Relaxed structures: CeNi2SiGe

Films of CeNi2SiGe with (100) faces were cut to different thicknesses. Each has the bulk's composition, and bare surfaces. The in-plane lattice was held at the bulk's, and all atoms relaxed.

The (100) surface of CeNi2SiGe (I4mm), 4.1 Å film, relaxed in PBE (VASP):
10
Lattice="4.088 0 0 0 9.6559 0 0 0 15.044" pbc="T T F"
Ge 2.044 1.118 5.98
Ni 0 2.208 6.48
Si 2.044 8.297 6.593
Ce 2.044 5.105 6.871
Ni 0 7.412 7.116
Ni 2.044 2.584 7.928
Ce 0 0.278 8.173
Si 0 3.469 8.451
Ni 2.044 7.036 8.564
Ge 0 5.946 9.064

The (100) surface of CeNi2SiGe (I4mm), 6.1 Å film, relaxed in PBE (VASP):
15
Lattice="4.088 0 0 0 9.6559 0 0 0 17.088" pbc="T T F"
Ge 2.044 1.292 6.343
Ce 2.044 4.737 6.536
Si 2.044 8.34 6.473
Ni 0 2.385 6.686
Ni 0 7.41 6.747
Ce 0 0.028 8.544
Ni 2.044 2.451 8.544
Si 0 3.569 8.544
Ge 0 5.962 8.544
Ni 2.044 7.255 8.544
Ni 0 7.41 10.341
Ni 0 2.385 10.402
Ce 2.044 4.737 10.552
Si 2.044 8.34 10.615
Ge 2.044 1.292 10.745

The (100) surface of CeNi2SiGe (I4mm), 8.2 Å film, relaxed in PBE (VASP):
20
Lattice="4.088 0 0 0 9.6559 0 0 0 19.132" pbc="T T F"
Ge 2.044 1.357 6.29
Si 2.044 8.301 6.377
Ce 2.044 4.729 6.645
Ni 0 7.35 6.721
Ni 0 2.443 6.76
Ni 2.044 2.49 8.449
Ni 2.044 7.232 8.408
Ce 0 9.654 8.356
Si 0 3.549 8.727
Ge 0 6.002 8.661
Si 2.044 8.377 10.405
Ge 2.044 1.174 10.471
Ni 0 2.404 10.724
Ni 0 7.318 10.683
Ce 2.044 4.826 10.776
Ni 2.044 2.522 12.411
Ni 2.044 7.271 12.372
Ce 0 9.557 12.487
Si 0 3.473 12.755
Ge 0 6.185 12.842
